Computed properties of In2TeP (Imma)

This crystal was derived from In2TeS (Ima2; itself made from InTe by substitution) by replacing S by P.

Method
Structure relaxed by r2SCAN in the program VASP. Relaxed separately: PBE (VASP) and the machine-learned potential MACE-MPA-0.

Computing times, on virtual CPUs of a shared server
Method | k-points | One run
r2SCAN (VASP) | 6×6×6 | not given
r2SCAN (GPAW) | 6×6×6 | 6.8 min on 8 CPUs
PBE (VASP) | 6×6×6 | not given
SCAN (VASP) | 6×6×6 | not given
MACE-MPA-0 | n/a | under 1 s on 1 CPU
One run is the wall time to compute the 8-atom cell from scratch, at fixed geometry with those k-points, plus any analysis of its bands, orbitals and charges, which differs between methods.

The cell's proportions changed by 25% as it relaxed. A machine-learned potential finds that this structure, once disturbed, distorts and gains at least 108 meV per atom. The density of states is a broadened average over interpolated bands, and can be 20% or more from the value at the Fermi level itself. The formation energy's elemental references include orthorhombic P.

Structure
The crystal is orthorhombic (Imma). Its primitive cell in fractional coordinates:
a, b, c = 6.711, 6.711, 6.711 Å; α, β, γ = 117.42°, 95.99°, 115.8°
P 0.1429 0.25 0.3929
P 0.8571 0.75 0.6071
In 0.2239 0.2239 0
In 0.2239 0.7239 0.5
In 0.7761 0.2761 0.5
In 0.7761 0.7761 0
Te 0.6575 0.25 0.9075
Te 0.3425 0.75 0.0925

Properties
Property | r2SCAN | PBE | MACE-MPA-0
Formation energy (eV/atom) | −0.121 | −0.043 | −0.076
Volume per atom (Å³) | 27.92 | 28.41 | 29.34
Density of states at E_F (states/eV per atom) | 0.22 | 0.24 | n/a

It has no band gap in r2SCAN. Local-orbital LDA in the program SIESTA disagrees on the volume per atom, giving 25.60 Å³.

Stability
At 0 K, local-orbital LDA in the program SIESTA finds no imaginary vibration at the zone centre, though MACE-MPA-0 finds almost no stiffness against one strain.